Relaxed structures: ScInSi2O7

In ScInSi2O7, one O atom in 21 (site 3 of 4) was replaced by N or F. All runs used one cell of 33 atoms, in which the atoms and the lattice relaxed.

N substituting for O (site 3 of 4) in ScInSi2O7 (C2), 1 in 21, spin-polarized, relaxed in PBEsol (Quantum ESPRESSO):
{"group": "C2", "cell": {"a": 12.717, "b": 8.578, "c": 7.157, "beta": 93.65}, "sites": [["In", "2a", 0, 0.0272, 0], ["In", "4c", 0.1647, 0.5284, 0.6652], ["N", "2b", 0, 0.8211, 0.5], ["O", "4c", 0.0036, 0.4917, 0.7771], ["O", "4c", 0.0093, 0.1778, 0.7693], ["O", "4c", 0.0572, 0.8316, 0.1663], ["O", "4c", 0.1068, 0.332, 0.5035], ["O", "4c", 0.1561, 0.6781, 0.8994], ["O", "4c", 0.1619, 0.9918, 0.8918], ["O", "4c", 0.1677, 0.325, 0.1688], ["O", "4c", 0.175, 0.9934, 0.4398], ["O", "4c", 0.1816, 0.678, 0.4331], ["O", "4c", 0.2252, 0.3319, 0.8306], ["Sc", "2a", 0, 0.6434, 0], ["Sc", "4c", 0.165, 0.1441, 0.6658], ["Si", "4c", 0.062, 0.3332, 0.2841], ["Si", "4c", 0.1098, 0.8337, 0.3821], ["Si", "4c", 0.2285, 0.8334, 0.9509]]}
